Sc2InGa3Al6P12 (P1)

Sc2InGa3Al6P12 was modelled from GaAlN2 (Pmc21; itself made from GaN by substitution) by replacing N by P, then making a 1 + 1 superlattice of Ga and In (001) planes ({0001} on the underlying hexagonal axes), then replacing 66.7% of the In by Sc in an ordered pattern.

How was it computed?
We optimised the atoms and lattice with plane-wave LDA in Quantum ESPRESSO. We then ran the hybrid HSE06 (VASP) on the result.

Computing times, on virtual CPUs of a shared server
Method | k-points | One run
LDA (Quantum ESPRESSO) | 3×3×3 | 5.9 min on 16 CPUs
r2SCAN (VASP) | 3×3×3 | not given
HSE06 (VASP) | 2×2×2 | not given
One run is the wall time to compute the 24-atom cell from scratch, at fixed geometry with those k-points, plus any analysis of its bands, orbitals and charges, which differs between methods.

The formation energy's elemental references include orthorhombic P.

Where are the atoms?
The crystal is triclinic (P1). Its primitive cell in extended XYZ format, in Å:
24
Lattice="-0.0238 6.4013 3.8655 6.813 -0.0113 3.8631 6.7915 6.3879 -3.8645" pbc="T T T"
P 9.177 10.453 0.028
P 9.216 10.441 3.816
P 2.395 4.061 -0.012
P 7.883 7.024 1.929
P 7.892 7.109 5.796
P 7.887 7.05 -1.936
P 12.393 10.416 1.931
P 5.557 10.447 1.951
P 5.559 4.035 1.943
P 11.321 7.202 -0.005
P 4.507 7.221 0.003
P 4.507 7.216 3.878
Al 2.261 6.403 3.852
Al 9.08 6.373 -0.007
Al 9.075 6.387 3.878
Al 4.539 3.193 3.872
Al 11.372 9.583 3.871
Al 4.543 3.191 0.01
Sc 7.895 9.549 1.933
Sc 7.931 3.245 1.896
In 1.132 3.173 1.934
Ga 5.629 6.387 5.801
Ga 5.601 6.395 -1.93
Ga 5.584 6.381 1.938

What is known of its stability?
At 0 K, the machine-learned potential PET-OMat-S finds no imaginary vibration at the zone centre.

What does the calculation predict?
Band gap (eV): LDA gives 1.48, HSE06 gives 2.38
Formation energy (eV/atom): LDA gives −0.529
Volume per atom (Å³): LDA gives 21.07

In LDA the gap is direct in this ordered cell; the valence edge is mainly P p.